BaZrS3 (C2/m)

BaZrS3 was modelled from BaHfS3 (C2/m) by replacing Hf by Zr.

Method
Structure relaxed by r2SCAN in our DFT code. Relaxed separately: the hybrid HSE06 (our DFT code), PBEsol (our DFT code) and the machine-learned potential PET-OMAD-S.

Computing times, on virtual CPUs of a shared AMD EPYC server
Method | k-points | One run
r2SCAN (our DFT code) | 5×5×5 | 1.8 min on 1 CPU
PBEsol (our DFT code) | 5×5×5 | 52 s on 1 CPU
M11-L (VASP) | 5×5×5 | not given
r2SCAN+SOC (our DFT code) | 5×5×5 | 65 s on 2 CPUs
HSEsol (VASP) | 3×3×3 | not given
HSE06 (our DFT code) | 3×3×3 | 53 s on 1 CPU
PET-OMAD-S | n/a | under 1 s on 1 CPU
One run is the wall time to compute the 10-atom cell from scratch, at fixed geometry with those k-points, plus any analysis of its bands, orbitals and charges, which differs between methods. Semilocal runs correct the energies, forces and stresses of HSE06 (our DFT code) for a coarse k-mesh, and a single run's time leaves them out.

A machine-learned potential finds that this structure, once disturbed, distorts and gains at least 8 meV per atom. The formation energy's elemental references include the S8 molecule. The HSE06 k-mesh is coarse, which can put its gap about 0.1 eV off.

Structure
The crystal is monoclinic (C2/m). Its primitive cell in POSCAR format:
BaZrS3
1.0
6.0348 -3.4606 -0.0284
6.0348 3.4606 -0.0284
-1.1984 0 6.2697
S Ba Zr
6 2 2
Direct
0.1697 0.1697 0.8138
0.8303 0.8303 0.1862
0.8347 0.336 0.2832
0.1653 0.664 0.7168
0.664 0.1653 0.7168
0.336 0.8347 0.2832
0.3337 0.3337 0.2694
0.6663 0.6663 0.7306
0 0 0
0 0 0.5

Stability
At 0 K, r2SCAN finds a vibration that is very soft or unstable, though PBEsol finds no imaginary vibration at the zone centre.

Properties
Property | r2SCAN | HSE06 | PBEsol | PET-OMAD-S
Band gap (eV) | 0.56 | 1.03 | 0.00 | n/a
Formation energy (eV/atom) | −2.107 | −2.003 | −1.857 | −1.838
Volume per atom (Å³) | 26.16 | 26.09 | 24.66 | 24.83
Bulk modulus (GPa) | n/a | n/a | 43 | 41
Harmonic-mean electron mass (m_e) | 0.294 | 0.348 | n/a | n/a
Harmonic-mean hole mass (m_e) | 0.55 | 0.54 | n/a | n/a

In r2SCAN the valence edge is mainly S p; the conduction edge is mainly Zr d.

Experiment
A sample of this composition has been made, with a cell that fits Pnma (Niu et al., 2016).